Relaxed structures: WO3

In WO3, one W atom in 8 was replaced by Nb, Mo or Ta. All runs used one cell of 32 atoms, in which the atoms and the lattice relaxed.

WO3 (Im-3), relaxed in PBE (Quantum ESPRESSO):
{"group": "Im-3", "cell": {"a": 7.668}, "sites": [["O", "24g", 0, 0.2477, 0.2522], ["W", "8c", 0.25, 0.25, 0.25]]}

Nb substituting for W in WO3 (Im-3), 1 in 8, relaxed in PBE (Quantum ESPRESSO):
{"group": "R-3", "cell": {"a": 10.885, "c": 13.333}, "sites": [["Nb", "3a", 0, 0, 0], ["O", "18f", 0.0008, 0.7503, 0.2504], ["O", "18f", 0.0008, 0.2503, 0.2504], ["O", "18f", 0.0831, 0.9167, 0.4168], ["O", "18f", 0.0851, 0.1704, 0.9149], ["W", "3b", 0, 0, 0.5], ["W", "9d", 0, 0.5, 0.5], ["W", "9e", 0, 0.5, 0]]}

Mo substituting for W in WO3 (Im-3), 1 in 8, relaxed in PBE (Quantum ESPRESSO):
{"group": "R-3", "cell": {"a": 10.834, "c": 13.268}, "sites": [["Mo", "3a", 0, 0, 0], ["O", "18f", 0.0014, 0.7509, 0.7484], ["O", "18f", 0.0017, 0.7509, 0.2485], ["O", "18f", 0.0809, 0.9143, 0.4166], ["O", "18f", 0.0809, 0.9146, 0.9167], ["W", "3b", 0, 0, 0.5], ["W", "9d", 0, 0.5, 0.5], ["W", "9e", 0, 0.5, 0]]}

Ta substituting for W in WO3 (Im-3), 1 in 8, relaxed in PBE (Quantum ESPRESSO):
{"group": "R-3", "cell": {"a": 10.887, "c": 13.334}, "sites": [["O", "18f", 0.0008, 0.2503, 0.2505], ["O", "18f", 0.0009, 0.7504, 0.2503], ["O", "18f", 0.083, 0.9167, 0.4168], ["O", "18f", 0.0852, 0.9146, 0.9148], ["Ta", "3a", 0, 0, 0], ["W", "3b", 0, 0, 0.5], ["W", "9d", 0, 0.5, 0.5], ["W", "9e", 0, 0.5, 0]]}
